Relaxed structures: WTe2

In a sheet of WTe2, every W atom was replaced by V, Nb or Re. Each began in the structure of WTe2, and the atoms and the in-plane lattice relaxed within its symmetry.

A sheet of VTe2, spin-polarized, relaxed in PBE (VASP):
3
Lattice="0 3.603 0 -3.1203 -1.8015 0 0 0 16.5148" pbc="T T F"
Te -1.04 1.801 6.504
V -2.08 0 8.257
Te -1.04 1.801 10.011

A sheet of VTe2, spin-polarized, relaxed in r2SCAN (VASP):
3
Lattice="0 3.6243 0 -3.1387 -1.8122 0 0 0 16.5148" pbc="T T F"
Te -1.046 1.812 6.523
V -2.092 0 8.257
Te -1.046 1.812 9.992

A sheet of ReTe2, held on the lattice of WTe2, spin-polarized, relaxed in PBEsol (GPAW):
3
Lattice="0 3.4877 0 -3.0204 -1.7438 0 0 0 16.6423" pbc="T T F"
Te -1.007 1.744 6.565
Re -2.014 0 8.321
Te -1.007 1.744 10.078
